Relaxed structures: MgZnSi2O6

Films of MgZnSi2O6 were cut with (001) or (110) faces. Each has the bulk's composition, and bare surfaces. Indices refer to the conventional cell of the ordered crystal (C2/c). The in-plane lattice was held at the bulk's, and all atoms relaxed.

MgZnSi2O6 (C2/c), relaxed in HSE06:
{"group": "C2/c", "cell": {"a": 9.745, "b": 9.145, "c": 5.304, "beta": 111.15}, "sites": [["Mg", "4e", 0, 0.1032, 0.75], ["O", "8f", 0.1196, 0.2589, 0.6288], ["O", "8f", 0.123, 0.0838, 0.1495], ["O", "8f", 0.1442, 0.477, 0.966], ["Si", "8f", 0.1977, 0.4147, 0.7285], ["Zn", "4e", 0, 0.236, 0.25]]}

MgZnSi2O6 (C2/c), relaxed in r2SCAN+rVV10:
{"group": "C2/c", "cell": {"a": 9.625, "b": 9.022, "c": 5.253, "beta": 110.1}, "sites": [["Mg", "4e", 0, 0.0992, 0.75], ["O", "8f", 0.1207, 0.2564, 0.6269], ["O", "8f", 0.1231, 0.083, 0.1495], ["O", "8f", 0.1414, 0.4699, 0.9789], ["Si", "8f", 0.1969, 0.4141, 0.7338], ["Zn", "4e", 0, 0.241, 0.25]]}

The (001) surface of MgZnSi2O6 (C2/c), 9.9 Å film, relaxed in HSE06:
40
Lattice="6.6818 -0.008 0 -0.404 6.6696 0 0 0 22.6246" pbc="T T F"
O 2.238 4.664 6.949
O 6.157 5.398 7.006
O 1.998 0.813 7.215
Mg 0.075 0.781 7.367
Zn 4.069 5.116 7.428
Si 0.746 4.474 7.488
O 0.178 2.924 7.648
O 4.669 0.478 7.897
Si 3.18 1.078 8.177
O 3.417 2.613 8.662
O 0.848 4.827 9.206
O 0.256 0.636 9.518
Zn 0.113 2.749 9.534
O 4.337 4.84 9.513
O 2.88 0.303 9.709
Mg 5.03 0.041 9.974
Si 3.919 3.382 9.988
Si 1.016 6.258 9.969
O 5.214 2.598 10.651
O 2.677 3.296 11.065
O 0.854 5.954 11.56
O 4.998 6.645 11.974
Si 6.293 5.861 12.636
Mg 5.586 2.532 12.651
Si 2.514 2.992 12.655
O 1.055 2.278 12.915
O 3.679 1.945 13.106
O 5.875 4.402 13.111
Zn 3.417 6.502 13.091
O 2.682 4.424 13.418
O 0.113 6.638 13.963
Si 0.755 1.503 14.448
O 5.947 2.096 14.728
O 3.352 6.327 14.977
Si 2.785 4.777 15.137
Zn 6.144 4.126 15.197
Mg 3.86 1.8 15.257
O 1.937 1.768 15.41
O 4.055 3.845 15.619
O 1.292 4.587 15.676

The (001) surface of MgZnSi2O6 (C2/c), 9.9 Å film, relaxed in PBEsol:
40
Lattice="6.6535 0 0 -0.3944 6.6418 0 0 0 22.6246" pbc="T T F"
O 2.267 4.683 6.952
O 6.129 5.402 7.02
O 1.986 0.805 7.186
Mg 0.063 0.81 7.376
Si 0.769 4.482 7.499
Zn 4.082 5.126 7.459
O 0.198 2.923 7.653
O 4.673 0.517 7.889
Si 3.167 1.107 8.154
O 3.39 2.667 8.604
O 0.87 4.813 9.234
O 0.266 0.669 9.532
Zn 0.121 2.773 9.542
O 4.339 4.865 9.555
O 2.892 0.352 9.716
Mg 5.007 0.124 10.001
Si 3.889 3.387 9.971
Si 1.041 6.262 9.989
O 5.171 2.54 10.617
O 2.621 3.262 11.033
O 0.905 5.955 11.592
O 5.404 0.035 12.007
Mg 5.567 2.451 12.623
Si 2.486 2.955 12.635
Si 6.291 5.83 12.654
O 1.029 2.223 12.909
O 3.655 1.906 13.092
O 5.841 4.352 13.07
Zn 3.406 6.444 13.083
O 2.657 4.404 13.391
O 0.136 6.55 14.02
Si 0.754 1.468 14.471
O 5.901 2.058 14.736
O 3.329 6.294 14.971
Si 2.757 4.735 15.125
Mg 3.858 1.765 15.249
Zn 6.098 4.091 15.165
O 1.935 1.77 15.438
O 4.051 3.814 15.605
O 1.259 4.534 15.672

The (001) surface of MgZnSi2O6 (C2/c), 9.9 Å film, relaxed in r2SCAN:
40
Lattice="6.6381 -0.0137 0 -0.4072 6.6256 0 0 0 22.6246" pbc="T T F"
O 2.242 4.67 6.976
O 6.111 5.379 7.042
O 1.987 0.822 7.207
Mg 0.066 0.824 7.389
Si 0.752 4.469 7.519
Zn 4.069 5.099 7.462
O 0.184 2.922 7.687
O 4.663 0.513 7.899
Si 3.17 1.11 8.161
O 3.393 2.66 8.616
O 0.862 4.815 9.244
O 0.278 0.67 9.55
Zn 0.169 2.767 9.588
O 4.318 4.852 9.58
O 2.888 0.356 9.719
Mg 5.002 0.126 10.005
Si 3.883 3.376 9.979
Si 1.034 6.252 10.002
O 5.154 2.528 10.618
O 2.605 3.238 11.025
O 0.894 5.948 11.599
O 5.391 0.019 12.006
Mg 5.542 2.421 12.62
Si 2.465 2.934 12.622
Si 6.254 5.797 12.646
O 1.019 2.204 12.906
O 5.819 4.32 13.045
Zn 3.331 6.419 13.037
O 3.628 1.89 13.075
O 2.637 4.371 13.38
O 0.106 6.526 14.009
Si 0.736 1.45 14.463
O 5.882 2.034 14.726
O 3.316 6.264 14.938
Si 2.747 4.718 15.106
Mg 3.841 1.736 15.236
Zn 6.068 4.074 15.163
O 1.92 1.738 15.418
O 4.026 3.793 15.582
O 1.257 4.516 15.648

The (001) surface of MgZnSi2O6 (C2/c), 9.9 Å film, relaxed in r2SCAN+rVV10:
40
Lattice="6.5965 -0.02 0 -0.411 6.5837 0 0 0 22.6246" pbc="T T F"
O 2.234 4.656 6.992
O 6.066 5.353 7.068
O 1.978 0.824 7.211
Mg 0.063 0.848 7.409
Si 0.749 4.452 7.541
Zn 4.056 5.067 7.483
O 0.18 2.913 7.726
O 4.65 0.528 7.907
Si 3.161 1.127 8.159
O 3.377 2.683 8.594
O 0.869 4.799 9.27
O 0.295 0.693 9.577
Zn 0.223 2.775 9.641
O 4.292 4.848 9.626
O 2.891 0.391 9.73
Mg 4.98 0.171 10.021
Si 3.854 3.363 9.98
Si 1.044 6.235 10.025
O 5.111 2.489 10.607
O 2.546 3.192 10.998
O 0.923 5.933 11.627
O 5.365 0.032 12.018
Mg 5.496 2.349 12.603
Si 2.424 2.889 12.6
Si 6.211 5.741 12.644
O 0.989 2.15 12.895
O 3.585 1.847 13.047
O 5.773 4.256 12.999
Zn 3.246 6.349 12.984
O 2.6 4.325 13.355
O 0.091 6.441 14.031
Si 0.718 1.414 14.466
O 5.826 1.992 14.718
O 3.289 6.211 14.899
Zn 6.009 4.037 15.142
Si 2.72 4.672 15.083
Mg 3.817 1.692 15.216
O 1.902 1.716 15.413
O 3.999 3.751 15.557
O 1.235 4.468 15.633

The (110) surface of MgZnSi2O6 (C2/c), 12.9 Å film, relaxed in HSE06:
40
Lattice="5.3015 -0.0133 0 -1.7337 6.453 0 0 0 25.3299" pbc="T T F"
O 2.823 5.418 6.37
O 2.964 2.577 6.874
Mg 3.924 0.686 7.014
Si 2.957 4.164 7.318
O 2.32 0.066 7.894
Zn 1.553 1.871 8.095
O 1.575 4.09 8.322
O -1.052 4.373 8.324
O -0.224 1.195 8.584
Si 0.334 5.139 8.674
Si 4.709 1.477 10.128
O 3.218 2.175 10.161
O 0.257 5.43 10.267
O 0.592 2.514 10.608
Zn 3.934 4.943 11.129
O 4.678 0.269 11.221
Si 2.074 2.536 11.29
O 2.371 4.035 11.795
Mg 1.282 5.818 11.956
O 2.101 1.346 12.394
O -0.4 5.198 12.935
Mg 0.419 0.727 13.374
O -0.67 2.509 13.535
Si -0.373 4.009 14.039
O 2.324 6.262 14.109
Zn 3.068 1.588 14.201
O 1.109 4.03 14.722
O 1.444 1.115 15.063
O 3.785 4.356 15.169
Si 2.294 5.054 15.202
Si 1.367 1.405 16.656
O 1.925 5.35 16.746
O 2.753 2.171 17.005
O 0.126 2.454 17.008
Zn 0.148 4.673 17.235
O 1.115 0.026 17.436
Si 4.046 2.367 18.012
Mg 3.079 5.846 18.316
O 4.039 3.954 18.456
O 4.179 1.114 18.96

The (110) surface of MgZnSi2O6 (C2/c), 12.9 Å film, relaxed in PBEsol:
40
Lattice="5.2972 0 0 -1.7161 6.4283 0 0 0 25.3299" pbc="T T F"
O 2.921 5.38 6.402
O 3.051 2.538 6.913
Mg 4.006 0.678 7.037
Si 3.025 4.128 7.366
O 2.373 0.036 7.876
Zn 1.657 1.841 8.179
O 1.625 4.033 8.361
O -1.012 4.329 8.431
O -0.142 1.175 8.621
Si 0.395 5.111 8.712
Si 4.719 1.499 10.149
O 3.175 2.126 10.11
O 0.326 5.464 10.303
O 0.549 2.59 10.662
Zn -1.305 4.937 11.108
O 4.717 0.308 11.277
Si 2.073 2.547 11.286
O 2.436 4.046 11.771
Mg 1.333 5.819 12.017
O 2.098 1.352 12.393
O -0.382 5.176 12.937
Mg 0.384 0.709 13.313
O 4.577 2.482 13.559
Si -0.357 3.981 14.044
O 2.296 6.22 14.053
Zn 3.021 1.591 14.222
O 1.167 3.938 14.668
O 1.39 1.064 15.027
O 3.838 4.402 15.22
Si 2.294 5.029 15.18
Si 1.321 1.418 16.618
O 1.858 5.353 16.709
O 2.728 2.199 16.899
O 0.091 2.495 16.969
Zn 0.059 4.687 17.151
O 1.059 0.064 17.454
Si 3.988 2.401 17.964
Mg 3.008 5.85 18.293
O 3.963 3.99 18.417
O 4.092 1.148 18.928

The (110) surface of MgZnSi2O6 (C2/c), 12.9 Å film, relaxed in r2SCAN:
40
Lattice="5.2803 0.0031 0 -1.7069 6.4149 0 0 0 25.3299" pbc="T T F"
O 2.921 5.382 6.417
O 3.049 2.555 6.923
Mg 3.99 0.692 7.037
Si 3.028 4.135 7.375
O 2.366 0.051 7.885
Zn 1.644 1.853 8.18
O 1.636 4.051 8.369
O -0.991 4.335 8.427
O -0.153 1.175 8.63
Si 0.406 5.117 8.716
O 3.17 2.136 10.129
Si 4.701 1.5 10.153
O 0.333 5.464 10.299
O 0.552 2.576 10.658
Zn -1.3 4.922 11.103
O 4.7 0.31 11.269
Si 2.063 2.547 11.294
O 2.42 4.038 11.781
Mg 1.329 5.813 12.014
O 2.09 1.358 12.397
O -0.375 5.158 12.933
Mg 0.385 0.704 13.316
O 4.575 2.482 13.548
Si -0.349 3.97 14.036
O 2.294 6.21 14.061
Zn 3.014 1.595 14.227
O 1.162 3.941 14.672
O 1.381 1.052 15.031
O 3.825 4.384 15.201
Si 2.294 5.02 15.177
Si 1.309 1.4 16.614
O 1.867 5.341 16.7
O 2.706 2.182 16.903
O 0.079 2.466 16.961
Zn 0.07 4.663 17.15
O 1.055 0.051 17.445
Si 3.967 2.385 17.955
Mg 3.005 5.827 18.293
O 3.946 3.965 18.407
O 4.074 1.137 18.912

The (110) surface of MgZnSi2O6 (C2/c), 12.9 Å film, relaxed in r2SCAN+rVV10:
40
Lattice="5.2554 0.0183 0 -1.6804 6.3789 0 0 0 25.3299" pbc="T T F"
O 2.973 5.367 6.444
O 3.094 2.552 6.95
Mg 4.012 0.708 7.052
Si 3.059 4.124 7.406
O 2.376 0.057 7.878
Zn 1.683 1.856 8.229
O 1.656 4.029 8.385
O -0.967 4.322 8.496
O -0.122 1.171 8.658
Si 0.441 5.108 8.738
O 3.134 2.125 10.121
Si 4.68 1.517 10.168
O 0.381 5.482 10.312
O 0.527 2.606 10.687
Zn -1.258 4.889 11.083
O 4.694 0.333 11.288
Si 2.048 2.553 11.305
O 2.436 4.036 11.783
Mg 1.353 5.802 12.035
O 2.078 1.366 12.404
O -0.353 5.124 12.926
Mg 0.372 0.687 13.294
O 4.544 2.472 13.547
Si -0.323 3.937 14.025
O 2.287 6.175 14.042
Zn 2.983 1.601 14.247
O 1.199 3.884 14.642
O 1.344 1.008 15.018
O 3.846 4.383 15.208
Si 2.3 4.991 15.162
Si 1.284 1.382 16.592
O 1.847 5.319 16.672
O 2.692 2.168 16.834
O 0.069 2.461 16.945
Zn 0.042 4.634 17.101
O 1.03 0.054 17.452
Si 3.921 2.384 17.924
Mg 2.969 5.8 18.277
O 3.887 3.956 18.38
O 4.008 1.141 18.886
